Computed properties of IrGe2 (C2/m)

The starting structure is a calculated one from the Alexandria database (agm002152046).

How was it computed?
We optimised the atoms and lattice with plane-wave r2SCAN in VASP, keeping the symmetry. For comparison we relaxed it with PBEsol (VASP) and the machine-learned potential MACE-MPA-0.

Computing times, on virtual CPUs of a shared AMD EPYC server
Method | k-points | One run
r2SCAN (VASP) | 11×11×6 | not given
r2SCAN (GPAW) | 11×11×6 | 9.4 min on 8 CPUs
PBEsol (VASP) | 11×11×6 | not given
revTPSS (VASP) | 11×11×6 | not given
TM (VASP) | 11×11×6 | not given
MACE-MPA-0 | n/a | under 1 s on 1 CPU
One run is the wall time to compute the 6-atom cell from scratch, at fixed geometry with those k-points, plus any analysis of its bands, orbitals and charges, which differs between methods.

A machine-learned potential finds that this structure, once disturbed, distorts and gains at least 8 meV per atom. The density of states is a broadened average over interpolated bands, and can be 20% or more from the value at the Fermi level itself.

Where are the atoms?
data_IrGe2
_symmetry_space_group_name_H-M 'C2/m'
_symmetry_Int_Tables_number 12
_cell_length_a 8.586
_cell_length_b 3.575
_cell_length_c 7.449
_cell_angle_alpha 90
_cell_angle_beta 120.36
_cell_angle_gamma 90
loop_
_atom_site_label
_atom_site_fract_x
_atom_site_fract_y
_atom_site_fract_z
Ge1 0.157 0 0.5481
Ge2 0.4061 0 0.1102
Ir1 0.1553 0 0.2021

What is known of its stability?
At 0 K, MACE-MPA-0 finds it unstable, with imaginary vibration in a supercell of 48 atoms (down to 75i cm⁻¹).

What does the calculation predict?
Property | r2SCAN | PBEsol | MACE-MPA-0
Formation energy (eV/atom) | −0.243 | −0.295 | −0.240
Volume per atom (Å³) | 16.44 | 16.26 | 16.90
Bulk modulus (GPa) | n/a | n/a | 151
Density of states at E_F (states/eV per atom) | 0.31 | 0.32 | n/a

It has no band gap in r2SCAN.